GaSc5N6 (Cm)

GaSc5N6 was derived from GaAl5N6 (Cm; itself made from AlN by substitution) by replacing Al by Sc.

Method
The geometry is from PBE (VASP, 520 eV cutoff) under symmetry constraints. Values from the machine-learned potential PET-MAD-S 1.6 follow a separate relaxation.

Computing times, on virtual CPUs of a shared server
Method | k-points | One run
PBE (VASP) | 8×8×4 | 3.6 min on 6 CPUs
PET-MAD-S 1.6 | n/a | under 1 s on 1 CPU
One run is the wall time to compute the 12-atom cell from scratch, at fixed geometry with those k-points, plus any analysis of its bands, orbitals and charges, which differs between methods.

The cell's proportions changed by 31% as it relaxed. In PBE, the conduction edge lies off the points of symmetry and was only roughly located, which at times puts the electron mass 10% or more off.

Structure
The crystal is monoclinic (Cm). Its primitive cell in extended XYZ format, in Å:
12
Lattice="-3.6333 0 0 -1.8167 -5.5385 0.6619 0 0.9861 7.7963" pbc="T T T"
N -3.633 -3.901 7.729
N -1.817 -1.433 7.733
N -3.633 -0.705 1.921
N -3.633 -3.728 2.802
N -1.817 -2.32 4.828
N -3.633 0.196 4.951
Sc -3.633 -2.716 0.923
Sc -1.817 -3.342 6.745
Sc -1.817 -4.285 3.744
Sc -1.817 -0.32 5.962
Sc -3.633 -1.76 3.877
Ga -1.817 -0.105 1.088

Sc has 5 N at 2.09 to 2.39 Å; Ga has 4 N at 1.97 to 2.19 Å.

Stability
At 0 K, PET-MAD-S 1.6 finds no imaginary vibration in a supercell of 48 atoms.

Properties
Property | PBE | PET-MAD-S 1.6
Band gap (eV) | 1.02 | n/a
Formation energy (eV/atom) | −1.521 | −1.801
Volume per atom (Å³) | 13.27 | 12.97
Bulk modulus (GPa) | n/a | 151
Harmonic-mean electron mass (m_e) | 0.534 | n/a
Harmonic-mean hole mass (m_e) | 0.38 | n/a

In PBE the gap is indirect; the valence edge is mainly N p; the conduction edge is mainly Sc d.